Relaxed structures: AlB4N5

Biaxial strain was applied to AlB4N5 in the (001) plane. Positive strain is tensile. The atoms and the rest of the lattice relaxed, so that the only stress is the imposed one.

AlB4N5 (I-4), relaxed in TM (VASP):
{"group": "I-4", "cell": {"a": 5.937, "c": 3.79}, "sites": [["Al", "2b", 0, 0, 0.5], ["B", "8g", 0.0984, 0.3053, 0.0053], ["N", "2d", 0, 0.5, 0.75], ["N", "8g", 0.1119, 0.7805, 0.2156]]}

AlB4N5 (I-4), relaxed in rSCAN (VASP):
{"group": "I-4", "cell": {"a": 5.933, "c": 3.785}, "sites": [["Al", "2b", 0, 0, 0.5], ["B", "8g", 0.0982, 0.3049, 0.0057], ["N", "2d", 0, 0.5, 0.75], ["N", "8g", 0.1114, 0.781, 0.2167]]}

AlB4N5 (I-4), +1.5% biaxial strain in the (001) plane, relaxed in r2SCAN (VASP):
{"group": "I-4", "cell": {"a": 6.034, "c": 3.758}, "sites": [["Al", "2b", 0, 0, 0.5], ["B", "8g", 0.0982, 0.305, 0.0061], ["N", "2d", 0, 0.5, 0.75], ["N", "8g", 0.111, 0.7809, 0.2179]]}

AlB4N5 (I-4), +1.5% biaxial strain in the (001) plane, relaxed in PBEsol (VASP):
{"group": "I-4", "cell": {"a": 6.026, "c": 3.753}, "sites": [["Al", "2b", 0, 0, 0.5], ["B", "8g", 0.0983, 0.3052, 0.0057], ["N", "2d", 0, 0.5, 0.75], ["N", "8g", 0.1117, 0.7801, 0.2161]]}

AlB4N5 (I-4), +1.5% biaxial strain in the (001) plane, relaxed in TM (VASP):
{"group": "I-4", "cell": {"a": 6.026, "c": 3.752}, "sites": [["Al", "2b", 0, 0, 0.5], ["B", "8g", 0.0983, 0.3053, 0.0057], ["N", "2d", 0, 0.5, 0.75], ["N", "8g", 0.1115, 0.7804, 0.2166]]}

AlB4N5 (I-4), +1.5% biaxial strain in the (001) plane, relaxed in rSCAN (VASP):
{"group": "I-4", "cell": {"a": 6.022, "c": 3.75}, "sites": [["Al", "2b", 0, 0, 0.5], ["B", "8g", 0.0982, 0.305, 0.0061], ["N", "2d", 0, 0.5, 0.75], ["N", "8g", 0.111, 0.7809, 0.2177]]}

AlB4N5 (I-4), +3% biaxial strain in the (001) plane, relaxed in r2SCAN (VASP):
{"group": "I-4", "cell": {"a": 6.123, "c": 3.722}, "sites": [["Al", "2b", 0, 0, 0.5], ["B", "8g", 0.0982, 0.3053, 0.0066], ["N", "2d", 0, 0.5, 0.75], ["N", "8g", 0.1105, 0.7808, 0.2189]]}

AlB4N5 (I-4), +3% biaxial strain in the (001) plane, relaxed in PBEsol (VASP):
{"group": "I-4", "cell": {"a": 6.115, "c": 3.715}, "sites": [["Al", "2b", 0, 0, 0.5], ["B", "8g", 0.0983, 0.3053, 0.0061], ["N", "2d", 0, 0.5, 0.75], ["N", "8g", 0.1113, 0.78, 0.2171]]}

AlB4N5 (I-4), +3% biaxial strain in the (001) plane, relaxed in TM (VASP):
{"group": "I-4", "cell": {"a": 6.115, "c": 3.713}, "sites": [["Al", "2b", 0, 0, 0.5], ["B", "8g", 0.0983, 0.3055, 0.0061], ["N", "2d", 0, 0.5, 0.75], ["N", "8g", 0.1111, 0.7803, 0.2176]]}

AlB4N5 (I-4), +3% biaxial strain in the (001) plane, relaxed in rSCAN (VASP):
{"group": "I-4", "cell": {"a": 6.111, "c": 3.715}, "sites": [["Al", "2b", 0, 0, 0.5], ["B", "8g", 0.0982, 0.3052, 0.0066], ["N", "2d", 0, 0.5, 0.75], ["N", "8g", 0.1106, 0.7807, 0.2188]]}

AlB4N5 (I-4), +4.5% biaxial strain in the (001) plane, relaxed in r2SCAN (VASP):
{"group": "I-4", "cell": {"a": 6.212, "c": 3.685}, "sites": [["Al", "2b", 0, 0, 0.5], ["B", "8g", 0.0983, 0.3056, 0.0072], ["N", "2d", 0, 0.5, 0.75], ["N", "8g", 0.11, 0.7806, 0.22]]}

AlB4N5 (I-4), +4.5% biaxial strain in the (001) plane, relaxed in PBEsol (VASP):
{"group": "I-4", "cell": {"a": 6.204, "c": 3.677}, "sites": [["Al", "2b", 0, 0, 0.5], ["B", "8g", 0.0983, 0.3056, 0.0066], ["N", "2d", 0, 0.5, 0.75], ["N", "8g", 0.1108, 0.7798, 0.2181]]}

AlB4N5 (I-4), +4.5% biaxial strain in the (001) plane, relaxed in TM (VASP):
{"group": "I-4", "cell": {"a": 6.204, "c": 3.674}, "sites": [["Al", "2b", 0, 0, 0.5], ["B", "8g", 0.0983, 0.3057, 0.0066], ["N", "2d", 0, 0.5, 0.75], ["N", "8g", 0.1106, 0.7801, 0.2186]]}

AlB4N5 (I-4), +4.5% biaxial strain in the (001) plane, relaxed in rSCAN (VASP):
{"group": "I-4", "cell": {"a": 6.2, "c": 3.678}, "sites": [["Al", "2b", 0, 0, 0.5], ["B", "8g", 0.0983, 0.3056, 0.0072], ["N", "2d", 0, 0.5, 0.75], ["N", "8g", 0.1101, 0.7805, 0.2199]]}

AlB4N5 (I-4), +4.5% biaxial strain in the (001) plane, other dimensions held, relaxed in r2SCAN (VASP):
{"group": "I-4", "cell": {"a": 6.212, "c": 3.793}, "sites": [["Al", "2b", 0, 0, 0.5], ["B", "8g", 0.0981, 0.3053, 0.0075], ["N", "2d", 0, 0.5, 0.75], ["N", "8g", 0.1099, 0.7809, 0.2197]]}

AlB4N5 (I-4), +4.5% biaxial strain in the (001) plane, other dimensions held, relaxed in PBEsol (VASP):
{"group": "I-4", "cell": {"a": 6.204, "c": 3.79}, "sites": [["Al", "2b", 0, 0, 0.5], ["B", "8g", 0.0982, 0.3053, 0.007], ["N", "2d", 0, 0.5, 0.75], ["N", "8g", 0.1108, 0.7801, 0.2178]]}

AlB4N5 (I-4), +4.5% biaxial strain in the (001) plane, other dimensions held, relaxed in TM (VASP):
{"group": "I-4", "cell": {"a": 6.204, "c": 3.79}, "sites": [["Al", "2b", 0, 0, 0.5], ["B", "8g", 0.0982, 0.3055, 0.007], ["N", "2d", 0, 0.5, 0.75], ["N", "8g", 0.1105, 0.7804, 0.2183]]}

AlB4N5 (I-4), +4.5% biaxial strain in the (001) plane, other dimensions held, relaxed in rSCAN (VASP):
{"group": "I-4", "cell": {"a": 6.2, "c": 3.785}, "sites": [["Al", "2b", 0, 0, 0.5], ["B", "8g", 0.0981, 0.3053, 0.0075], ["N", "2d", 0, 0.5, 0.75], ["N", "8g", 0.11, 0.7808, 0.2195]]}
